Computed properties of PdFe8Pt3 (P2/m)

PdFe8Pt3 was built from MnFe8Pt3 (P2/m; itself made from Fe3Pt by substitution) by replacing Mn by Pd.

How was it computed?
We optimised the atoms and lattice with plane-wave PBEsol in our DFT code, keeping the symmetry. We then ran OFR2 (VASP) on the result. For comparison we relaxed it with the hybrid HSE06 (our DFT code) and the machine-learned potential PET-OMat-S.

Computing times, on virtual CPUs of a shared AMD EPYC server
Method | k-points | One run
PBEsol (our DFT code) | 6×8×4 | 2.6 min on 2 CPUs
OFR2 (VASP) | 6×8×4 | not given
r2SCAN (our DFT code) | 6×8×4 | 2.1 min on 2 CPUs
HISS (our DFT code) | 6×8×4 | 3.2 min on 16 CPUs
HSE06 (our DFT code) | 6×8×4 | 3.3 min on 16 CPUs
PET-OMat-S | n/a | under 1 s on 1 CPU
One run is the wall time to compute the 12-atom cell from scratch, at fixed geometry with those k-points, plus any analysis of its bands, orbitals and charges, which differs between methods.

HSE06 tends to make a metal's bands too wide and its moments too large, so a GGA is often nearer to measurement. OFR2 is an orbital-free form of r2SCAN, made for metals, which takes the density's Laplacian in place of the kinetic energy density. The density of states is a broadened average over interpolated bands, and can be 20% or more from the value at the Fermi level itself. Bulk PdFe8Pt3 was computed with parallel spins. At its relaxed geometry under PBEsol, the lower of two antiparallel starts ends within 15 meV per magnetic atom, so the true order is left open.

Where are the atoms?
The crystal is monoclinic, P2/m (No. 10), with a = 5.236 Å, b = 3.697 Å, c = 8.285 Å, β = 107.7°. Its sites are Pd 1h (1/2, 1/2, 1/2); Fe 2m (0.668, 0, 0.331), 1f (0, 1/2, 1/2), 2n (0.837, 1/2, 0.159), 2n (0.343, 1/2, 0.169), 1a (0, 0, 0); Pt 2m (0.159, 0, 0.328), 1d (1/2, 0, 0).

What does the calculation predict?
Property | PBEsol | HSE06 | PET-OMat-S | OFR2
Formation energy (eV/atom) | −0.054 | −0.388 | −0.100 | n/a
Spin moment per atom (μB) | 1.90 | 2.27 | n/a | 1.98
Volume per atom (Å³) | 12.73 | 13.92 | 13.33 | n/a
Bulk modulus (GPa) | 196 | n/a | 140 | n/a
Density of states within 0.4 eV of E_F (states/eV per atom) | 1.06 | 0.25 | n/a | 0.87
Shear modulus (GPa) | 64 | n/a | 48 | n/a

It has no band gap in PBEsol, and the states at the Fermi level are mainly Fe d. It has none in HSE06 either.

What is known of its stability?
At 0 K, PBEsol finds no imaginary vibration at the zone centre.